Relaxed structures: TiAu

Biaxial strain was applied to TiAu in the (001) plane. Positive strain is tensile. The atoms and the rest of the lattice relaxed, so that the only stress is the imposed one.

TiAu (P4/nmm), relaxed in BEEF-vdW (VASP):
{"group": "P4/nmm", "origin": 2, "cell": {"a": 3.347, "c": 6.207}, "sites": [["Au", "2c", 0.25, 0.25, 0.3578], ["Ti", "2c", 0.25, 0.25, 0.8689]]}

TiAu (P4/nmm), relaxed in rSCAN (VASP):
{"group": "P4/nmm", "origin": 2, "cell": {"a": 3.326, "c": 6.097}, "sites": [["Au", "2c", 0.25, 0.25, 0.3605], ["Ti", "2c", 0.25, 0.25, 0.8643]]}

TiAu (P4/nmm), relaxed in LDA (SIESTA):
{"group": "P4/nmm", "origin": 2, "cell": {"a": 3.26, "c": 6.041}, "sites": [["Au", "2c", 0.25, 0.25, 0.3595], ["Ti", "2c", 0.25, 0.25, 0.8665]]}

TiAu (P4/nmm), -2% biaxial strain in the (001) plane, relaxed in r2SCAN (VASP):
{"group": "P4/nmm", "origin": 2, "cell": {"a": 3.261, "c": 6.262}, "sites": [["Au", "2c", 0.25, 0.25, 0.3594], ["Ti", "2c", 0.25, 0.25, 0.8668]]}

TiAu (P4/nmm), -2% biaxial strain in the (001) plane, relaxed in PBEsol (Quantum ESPRESSO):
{"group": "P4/nmm", "origin": 2, "cell": {"a": 3.238, "c": 6.172}, "sites": [["Au", "2c", 0.25, 0.25, 0.3602], ["Ti", "2c", 0.25, 0.25, 0.8674]]}

TiAu (P4/nmm), -2% biaxial strain in the (001) plane, relaxed in BEEF-vdW (VASP):
{"group": "P4/nmm", "origin": 2, "cell": {"a": 3.28, "c": 6.389}, "sites": [["Au", "2c", 0.25, 0.25, 0.3567], ["Ti", "2c", 0.25, 0.25, 0.8716]]}

TiAu (P4/nmm), -2% biaxial strain in the (001) plane, relaxed in rSCAN (VASP):
{"group": "P4/nmm", "origin": 2, "cell": {"a": 3.259, "c": 6.271}, "sites": [["Au", "2c", 0.25, 0.25, 0.3592], ["Ti", "2c", 0.25, 0.25, 0.8673]]}

TiAu (P4/nmm), -2% biaxial strain in the (001) plane, relaxed in LDA (SIESTA):
{"group": "P4/nmm", "origin": 2, "cell": {"a": 3.195, "c": 6.211}, "sites": [["Au", "2c", 0.25, 0.25, 0.3586], ["Ti", "2c", 0.25, 0.25, 0.8693]]}

TiAu (P4/nmm), -1% biaxial strain in the (001) plane, relaxed in r2SCAN (VASP):
{"group": "P4/nmm", "origin": 2, "cell": {"a": 3.294, "c": 6.172}, "sites": [["Au", "2c", 0.25, 0.25, 0.36], ["Ti", "2c", 0.25, 0.25, 0.8655]]}

TiAu (P4/nmm), -1% biaxial strain in the (001) plane, relaxed in PBEsol (Quantum ESPRESSO):
{"group": "P4/nmm", "origin": 2, "cell": {"a": 3.271, "c": 6.085}, "sites": [["Au", "2c", 0.25, 0.25, 0.3608], ["Ti", "2c", 0.25, 0.25, 0.866]]}

TiAu (P4/nmm), -1% biaxial strain in the (001) plane, relaxed in BEEF-vdW (VASP):
{"group": "P4/nmm", "origin": 2, "cell": {"a": 3.314, "c": 6.292}, "sites": [["Au", "2c", 0.25, 0.25, 0.3573], ["Ti", "2c", 0.25, 0.25, 0.8702]]}

TiAu (P4/nmm), -1% biaxial strain in the (001) plane, relaxed in rSCAN (VASP):
{"group": "P4/nmm", "origin": 2, "cell": {"a": 3.293, "c": 6.18}, "sites": [["Au", "2c", 0.25, 0.25, 0.3599], ["Ti", "2c", 0.25, 0.25, 0.8658]]}

TiAu (P4/nmm), -1% biaxial strain in the (001) plane, relaxed in LDA (SIESTA):
{"group": "P4/nmm", "origin": 2, "cell": {"a": 3.228, "c": 6.119}, "sites": [["Au", "2c", 0.25, 0.25, 0.359], ["Ti", "2c", 0.25, 0.25, 0.8679]]}

TiAu (P4/nmm), +1% biaxial strain in the (001) plane, relaxed in r2SCAN (VASP):
{"group": "P4/nmm", "origin": 2, "cell": {"a": 3.361, "c": 6.019}, "sites": [["Au", "2c", 0.25, 0.25, 0.361], ["Ti", "2c", 0.25, 0.25, 0.8628]]}

TiAu (P4/nmm), +1% biaxial strain in the (001) plane, relaxed in PBEsol (Quantum ESPRESSO):
{"group": "P4/nmm", "origin": 2, "cell": {"a": 3.337, "c": 5.941}, "sites": [["Au", "2c", 0.25, 0.25, 0.3619], ["Ti", "2c", 0.25, 0.25, 0.8634]]}

TiAu (P4/nmm), +1% biaxial strain in the (001) plane, relaxed in BEEF-vdW (VASP):
{"group": "P4/nmm", "origin": 2, "cell": {"a": 3.381, "c": 6.131}, "sites": [["Au", "2c", 0.25, 0.25, 0.3584], ["Ti", "2c", 0.25, 0.25, 0.8675]]}

TiAu (P4/nmm), +1% biaxial strain in the (001) plane, relaxed in rSCAN (VASP):
{"group": "P4/nmm", "origin": 2, "cell": {"a": 3.359, "c": 6.025}, "sites": [["Au", "2c", 0.25, 0.25, 0.3609], ["Ti", "2c", 0.25, 0.25, 0.8632]]}

TiAu (P4/nmm), +1% biaxial strain in the (001) plane, relaxed in LDA (SIESTA):
{"group": "P4/nmm", "origin": 2, "cell": {"a": 3.293, "c": 5.967}, "sites": [["Au", "2c", 0.25, 0.25, 0.36], ["Ti", "2c", 0.25, 0.25, 0.865]]}

TiAu (P4/nmm), +2% biaxial strain in the (001) plane, relaxed in r2SCAN (VASP):
{"group": "P4/nmm", "origin": 2, "cell": {"a": 3.394, "c": 5.957}, "sites": [["Au", "2c", 0.25, 0.25, 0.3614], ["Ti", "2c", 0.25, 0.25, 0.8616]]}

TiAu (P4/nmm), +2% biaxial strain in the (001) plane, relaxed in PBEsol (Quantum ESPRESSO):
{"group": "P4/nmm", "origin": 2, "cell": {"a": 3.37, "c": 5.883}, "sites": [["Au", "2c", 0.25, 0.25, 0.3623], ["Ti", "2c", 0.25, 0.25, 0.8622]]}

TiAu (P4/nmm), +2% biaxial strain in the (001) plane, relaxed in BEEF-vdW (VASP):
{"group": "P4/nmm", "origin": 2, "cell": {"a": 3.414, "c": 6.062}, "sites": [["Au", "2c", 0.25, 0.25, 0.3589], ["Ti", "2c", 0.25, 0.25, 0.8662]]}

TiAu (P4/nmm), +2% biaxial strain in the (001) plane, relaxed in rSCAN (VASP):
{"group": "P4/nmm", "origin": 2, "cell": {"a": 3.392, "c": 5.961}, "sites": [["Au", "2c", 0.25, 0.25, 0.3611], ["Ti", "2c", 0.25, 0.25, 0.8622]]}

TiAu (P4/nmm), +2% biaxial strain in the (001) plane, relaxed in LDA (SIESTA):
{"group": "P4/nmm", "origin": 2, "cell": {"a": 3.326, "c": 5.906}, "sites": [["Au", "2c", 0.25, 0.25, 0.3603], ["Ti", "2c", 0.25, 0.25, 0.8638]]}

TiAu (P4/nmm), +2% biaxial strain in the (001) plane, other dimensions held, relaxed in r2SCAN (VASP):
{"group": "P4/nmm", "origin": 2, "cell": {"a": 3.394, "c": 6.09}, "sites": [["Au", "2c", 0.25, 0.25, 0.3604], ["Ti", "2c", 0.25, 0.25, 0.8621]]}

TiAu (P4/nmm), +2% biaxial strain in the (001) plane, other dimensions held, relaxed in PBEsol (Quantum ESPRESSO):
{"group": "P4/nmm", "origin": 2, "cell": {"a": 3.37, "c": 6.008}, "sites": [["Au", "2c", 0.25, 0.25, 0.3615], ["Ti", "2c", 0.25, 0.25, 0.8625]]}

TiAu (P4/nmm), +2% biaxial strain in the (001) plane, other dimensions held, relaxed in BEEF-vdW (VASP):
{"group": "P4/nmm", "origin": 2, "cell": {"a": 3.414, "c": 6.207}, "sites": [["Au", "2c", 0.25, 0.25, 0.3573], ["Ti", "2c", 0.25, 0.25, 0.8674]]}

TiAu (P4/nmm), +2% biaxial strain in the (001) plane, other dimensions held, relaxed in rSCAN (VASP):
{"group": "P4/nmm", "origin": 2, "cell": {"a": 3.392, "c": 6.097}, "sites": [["Au", "2c", 0.25, 0.25, 0.36], ["Ti", "2c", 0.25, 0.25, 0.8628]]}

TiAu (P4/nmm), +2% biaxial strain in the (001) plane, other dimensions held, relaxed in LDA (SIESTA):
{"group": "P4/nmm", "origin": 2, "cell": {"a": 3.326, "c": 6.039}, "sites": [["Au", "2c", 0.25, 0.25, 0.3598], ["Ti", "2c", 0.25, 0.25, 0.8644]]}
